Relaxed structures: Ti3AlC2

In Ti3AlC2, one C atom in 16 was replaced by O, S or Cl. All runs used one cell of 48 atoms, in which the atoms and the lattice relaxed.

O substituting for C in Ti3AlC2 (P63/mmc), 1 in 16, relaxed in r2SCAN:
{"group": "P3m1", "cell": {"a": 6.133, "c": 18.566}, "sites": [["Al", "1b", "1/3", "2/3", 0.2505], ["Al", "1b", "1/3", "2/3", 0.7488], ["Al", "3d", 0.3303, 0.1651, 0.7492], ["Al", "3d", 0.3331, 0.1666, 0.2504], ["C", "1a", 0, 0, 0.9302], ["C", "1c", "2/3", "1/3", 0.0694], ["C", "1c", "2/3", "1/3", 0.4314], ["C", "3d", 0.166, 0.3321, 0.4316], ["C", "3d", 0.1667, 0.3333, 0.0693], ["C", "3d", 0.5001, 0.0002, 0.93], ["C", "3d", 0.5002, 0.0003, 0.5697], ["O", "1a", 0, 0, 0.5696], ["Ti", "1a", 0, 0, 0.1272], ["Ti", "1a", 0, 0, 0.3731], ["Ti", "1b", "1/3", "2/3", 0.5004], ["Ti", "1b", "1/3", "2/3", 0.9997], ["Ti", "1c", "2/3", "1/3", 0.6285], ["Ti", "1c", "2/3", "1/3", 0.872], ["Ti", "3d", 0.0001, 0.5, 0.1272], ["Ti", "3d", 0.0005, 0.5002, 0.3732], ["Ti", "3d", 0.1665, 0.3331, 0.8722], ["Ti", "3d", 0.1674, 0.3349, 0.6276], ["Ti", "3d", 0.3334, 0.1667, 0.9997], ["Ti", "3d", 0.339, 0.1695, 0.4997]]}

O substituting for C in Ti3AlC2 (P63/mmc), 1 in 16, relaxed in PBEsol:
{"group": "P3m1", "cell": {"a": 6.097, "c": 18.431}, "sites": [["Al", "1b", "1/3", "2/3", 0.2505], ["Al", "1b", "1/3", "2/3", 0.7488], ["Al", "3d", 0.3307, 0.1653, 0.7493], ["Al", "3d", 0.3333, 0.1666, 0.2504], ["C", "1a", 0, 0, 0.9304], ["C", "1c", "2/3", "1/3", 0.0691], ["C", "1c", "2/3", "1/3", 0.4316], ["C", "3d", 0.1661, 0.3322, 0.4317], ["C", "3d", 0.1667, 0.3333, 0.0691], ["C", "3d", 0.5001, 0.0001, 0.9302], ["C", "3d", 0.5001, 0.0003, 0.5694], ["O", "1a", 0, 0, 0.5695], ["Ti", "1a", 0, 0, 0.127], ["Ti", "1a", 0, 0, 0.3733], ["Ti", "1b", "1/3", "2/3", 0.5004], ["Ti", "1b", "1/3", "2/3", 0.9997], ["Ti", "1c", "2/3", "1/3", 0.6283], ["Ti", "1c", "2/3", "1/3", 0.8722], ["Ti", "3d", 0.0001, 0.5, 0.127], ["Ti", "3d", 0.0003, 0.5001, 0.3735], ["Ti", "3d", 0.1666, 0.3331, 0.8724], ["Ti", "3d", 0.1672, 0.3344, 0.6272], ["Ti", "3d", 0.3333, 0.1667, 0.9997], ["Ti", "3d", 0.338, 0.169, 0.4998]]}

O substituting for C in Ti3AlC2 (P63/mmc), 1 in 16, relaxed in HSE06:
{"group": "P3m1", "cell": {"a": 6.107, "c": 18.475}, "sites": [["Al", "1b", "1/3", "2/3", 0.2505], ["Al", "1b", "1/3", "2/3", 0.7487], ["Al", "3d", 0.3305, 0.1653, 0.7491], ["Al", "3d", 0.3329, 0.1665, 0.2504], ["C", "1a", 0, 0, 0.9302], ["C", "1c", "2/3", "1/3", 0.0694], ["C", "1c", "2/3", "1/3", 0.4313], ["C", "3d", 0.166, 0.332, 0.4316], ["C", "3d", 0.1667, 0.3333, 0.0693], ["C", "3d", 0.5001, 0.0002, 0.9299], ["C", "3d", 0.5001, 0.0003, 0.5696], ["O", "1a", 0, 0, 0.5697], ["Ti", "1a", 0, 0, 0.127], ["Ti", "1a", 0, 0, 0.3735], ["Ti", "1b", "1/3", "2/3", 0.5005], ["Ti", "1b", "1/3", "2/3", 0.9996], ["Ti", "1c", "2/3", "1/3", 0.6281], ["Ti", "1c", "2/3", "1/3", 0.8722], ["Ti", "3d", 0.0001, 0.5001, 0.127], ["Ti", "3d", 0.0005, 0.5002, 0.3735], ["Ti", "3d", 0.1665, 0.333, 0.8725], ["Ti", "3d", 0.1676, 0.3352, 0.6273], ["Ti", "3d", 0.3333, 0.1667, 0.9997], ["Ti", "3d", 0.3391, 0.1696, 0.4997]]}

S substituting for C in Ti3AlC2 (P63/mmc), 1 in 16, relaxed in r2SCAN:
{"group": "P3m1", "cell": {"a": 6.184, "c": 18.635}, "sites": [["Al", "1b", "1/3", "2/3", 0.249], ["Al", "1b", "1/3", "2/3", 0.7542], ["Al", "3d", 0.3319, 0.166, 0.2493], ["Al", "3d", 0.3387, 0.1694, 0.751], ["C", "1a", 0, 0, 0.9311], ["C", "1c", "2/3", "1/3", 0.0697], ["C", "1c", "2/3", "1/3", 0.4275], ["C", "3d", 0.0002, 0.5001, 0.9312], ["C", "3d", 0.1667, 0.3334, 0.0697], ["C", "3d", 0.1673, 0.3345, 0.4289], ["C", "3d", 0.5002, 0.0004, 0.5688], ["S", "1a", 0, 0, 0.571], ["Ti", "1a", 0, 0, 0.1268], ["Ti", "1a", 0, 0, 0.3721], ["Ti", "1b", "1/3", "2/3", 0.0003], ["Ti", "1b", "1/3", "2/3", 0.4986], ["Ti", "1c", "2/3", "1/3", 0.6272], ["Ti", "1c", "2/3", "1/3", 0.8743], ["Ti", "3d", 0.0001, 0.5, 0.1269], ["Ti", "3d", 0.0029, 0.5014, 0.3707], ["Ti", "3d", 0.1664, 0.3328, 0.8739], ["Ti", "3d", 0.1799, 0.3598, 0.6319], ["Ti", "3d", 0.3332, 0.1666, 0.0005], ["Ti", "3d", 0.3485, 0.1743, 0.4966]]}

S substituting for C in Ti3AlC2 (P63/mmc), 1 in 16, relaxed in PBEsol:
{"group": "P3m1", "cell": {"a": 6.147, "c": 18.493}, "sites": [["Al", "1b", "1/3", "2/3", 0.2489], ["Al", "1b", "1/3", "2/3", 0.7544], ["Al", "3d", 0.3323, 0.1661, 0.2493], ["Al", "3d", 0.3378, 0.1689, 0.751], ["C", "1a", 0, 0, 0.9314], ["C", "1c", "2/3", "1/3", 0.0695], ["C", "1c", "2/3", "1/3", 0.4275], ["C", "3d", 0.0001, 0.5001, 0.9314], ["C", "3d", 0.1667, 0.3334, 0.0694], ["C", "3d", 0.1672, 0.3345, 0.4292], ["C", "3d", 0.5002, 0.0005, 0.5686], ["S", "1a", 0, 0, 0.5709], ["Ti", "1a", 0, 0, 0.1266], ["Ti", "1a", 0, 0, 0.3723], ["Ti", "1b", "1/3", "2/3", 0.0003], ["Ti", "1b", "1/3", "2/3", 0.4986], ["Ti", "1c", "2/3", "1/3", 0.6271], ["Ti", "1c", "2/3", "1/3", 0.8744], ["Ti", "3d", 0.0001, 0.5, 0.1267], ["Ti", "3d", 0.0029, 0.5014, 0.371], ["Ti", "3d", 0.1663, 0.3326, 0.8741], ["Ti", "3d", 0.1798, 0.3597, 0.6316], ["Ti", "3d", 0.3333, 0.1666, 0.0005], ["Ti", "3d", 0.348, 0.174, 0.4967]]}

S substituting for C in Ti3AlC2 (P63/mmc), 1 in 16, relaxed in HSE06:
{"group": "P3m1", "cell": {"a": 6.157, "c": 18.544}, "sites": [["Al", "1b", "1/3", "2/3", 0.249], ["Al", "1b", "1/3", "2/3", 0.754], ["Al", "3d", 0.332, 0.166, 0.2494], ["Al", "3d", 0.3378, 0.1689, 0.7508], ["C", "1a", 0, 0, 0.9311], ["C", "1c", "2/3", "1/3", 0.0697], ["C", "1c", "2/3", "1/3", 0.4276], ["C", "3d", 0.0002, 0.5001, 0.9311], ["C", "3d", 0.1667, 0.3334, 0.0696], ["C", "3d", 0.1672, 0.3345, 0.429], ["C", "3d", 0.5002, 0.0004, 0.5689], ["S", "1a", 0, 0, 0.5706], ["Ti", "1a", 0, 0, 0.1266], ["Ti", "1a", 0, 0, 0.3725], ["Ti", "1b", "1/3", "2/3", 0.0003], ["Ti", "1b", "1/3", "2/3", 0.4987], ["Ti", "1c", "2/3", "1/3", 0.6271], ["Ti", "1c", "2/3", "1/3", 0.8744], ["Ti", "3d", 0.0001, 0.5, 0.1267], ["Ti", "3d", 0.0029, 0.5014, 0.3711], ["Ti", "3d", 0.1663, 0.3327, 0.8741], ["Ti", "3d", 0.1797, 0.3594, 0.6315], ["Ti", "3d", 0.3332, 0.1666, 0.0005], ["Ti", "3d", 0.3487, 0.1744, 0.4968]]}

Cl substituting for C in Ti3AlC2 (P63/mmc), 1 in 16, relaxed in r2SCAN:
{"group": "P3m1", "cell": {"a": 6.181, "c": 18.638}, "sites": [["Al", "1b", "1/3", "2/3", 0.2489], ["Al", "1b", "1/3", "2/3", 0.7545], ["Al", "3d", 0.3314, 0.1657, 0.2493], ["Al", "3d", 0.3376, 0.1688, 0.751], ["C", "1a", 0, 0, 0.9313], ["C", "1c", "2/3", "1/3", 0.0698], ["C", "1c", "2/3", "1/3", 0.4273], ["C", "3d", 0.0001, 0.5, 0.9312], ["C", "3d", 0.1667, 0.3334, 0.0697], ["C", "3d", 0.1668, 0.3336, 0.4293], ["C", "3d", 0.5006, 0.0012, 0.5687], ["Cl", "1a", 0, 0, 0.5708], ["Ti", "1a", 0, 0, 0.1268], ["Ti", "1a", 0, 0, 0.372], ["Ti", "1b", "1/3", "2/3", 0.0003], ["Ti", "1b", "1/3", "2/3", 0.4985], ["Ti", "1c", "2/3", "1/3", 0.6274], ["Ti", "1c", "2/3", "1/3", 0.8741], ["Ti", "3d", 0.0001, 0.5001, 0.127], ["Ti", "3d", 0.0041, 0.502, 0.3704], ["Ti", "3d", 0.1663, 0.3325, 0.8738], ["Ti", "3d", 0.1815, 0.363, 0.6328], ["Ti", "3d", 0.3332, 0.1666, 0.0005], ["Ti", "3d", 0.3527, 0.1764, 0.4957]]}

Cl substituting for C in Ti3AlC2 (P63/mmc), 1 in 16, relaxed in PBEsol:
{"group": "P3m1", "cell": {"a": 6.144, "c": 18.492}, "sites": [["Al", "1b", "1/3", "2/3", 0.2489], ["Al", "1b", "1/3", "2/3", 0.7545], ["Al", "3d", 0.332, 0.166, 0.2494], ["Al", "3d", 0.3368, 0.1684, 0.751], ["C", "1a", 0, 0, 0.9316], ["C", "1c", "2/3", "1/3", 0.0695], ["C", "1c", "2/3", "1/3", 0.4274], ["C", "3d", 0.0001, 0.5, 0.9313], ["C", "3d", 0.1667, 0.3334, 0.0694], ["C", "3d", 0.1668, 0.3337, 0.4295], ["C", "3d", 0.5006, 0.0011, 0.5685], ["Cl", "1a", 0, 0, 0.5709], ["Ti", "1a", 0, 0, 0.1266], ["Ti", "1a", 0, 0, 0.3722], ["Ti", "1b", "1/3", "2/3", 0.0003], ["Ti", "1b", "1/3", "2/3", 0.4986], ["Ti", "1c", "2/3", "1/3", 0.6274], ["Ti", "1c", "2/3", "1/3", 0.8742], ["Ti", "3d", 0.0001, 0.5001, 0.1267], ["Ti", "3d", 0.0039, 0.5019, 0.3708], ["Ti", "3d", 0.1662, 0.3324, 0.874], ["Ti", "3d", 0.181, 0.3621, 0.6322], ["Ti", "3d", 0.3333, 0.1666, 0.0004], ["Ti", "3d", 0.3513, 0.1756, 0.4961]]}

Cl substituting for C in Ti3AlC2 (P63/mmc), 1 in 16, relaxed in HSE06:
{"group": "P3m1", "cell": {"a": 6.154, "c": 18.54}, "sites": [["Al", "1b", "1/3", "2/3", 0.249], ["Al", "1b", "1/3", "2/3", 0.7542], ["Al", "3d", 0.3314, 0.1657, 0.2494], ["Al", "3d", 0.3366, 0.1683, 0.7508], ["C", "1a", 0, 0, 0.9313], ["C", "1c", "2/3", "1/3", 0.0698], ["C", "1c", "2/3", "1/3", 0.4273], ["C", "3d", 0.0001, 0.5, 0.9311], ["C", "3d", 0.1667, 0.3334, 0.0696], ["C", "3d", 0.1668, 0.3335, 0.4294], ["C", "3d", 0.5006, 0.0012, 0.5688], ["Cl", "1a", 0, 0, 0.5704], ["Ti", "1a", 0, 0, 0.1266], ["Ti", "1a", 0, 0, 0.3724], ["Ti", "1b", "1/3", "2/3", 0.0002], ["Ti", "1b", "1/3", "2/3", 0.4987], ["Ti", "1c", "2/3", "1/3", 0.6274], ["Ti", "1c", "2/3", "1/3", 0.8742], ["Ti", "3d", 0.0002, 0.5001, 0.1267], ["Ti", "3d", 0.0041, 0.502, 0.3709], ["Ti", "3d", 0.1662, 0.3323, 0.874], ["Ti", "3d", 0.1813, 0.3625, 0.6323], ["Ti", "3d", 0.3332, 0.1666, 0.0004], ["Ti", "3d", 0.353, 0.1765, 0.496]]}
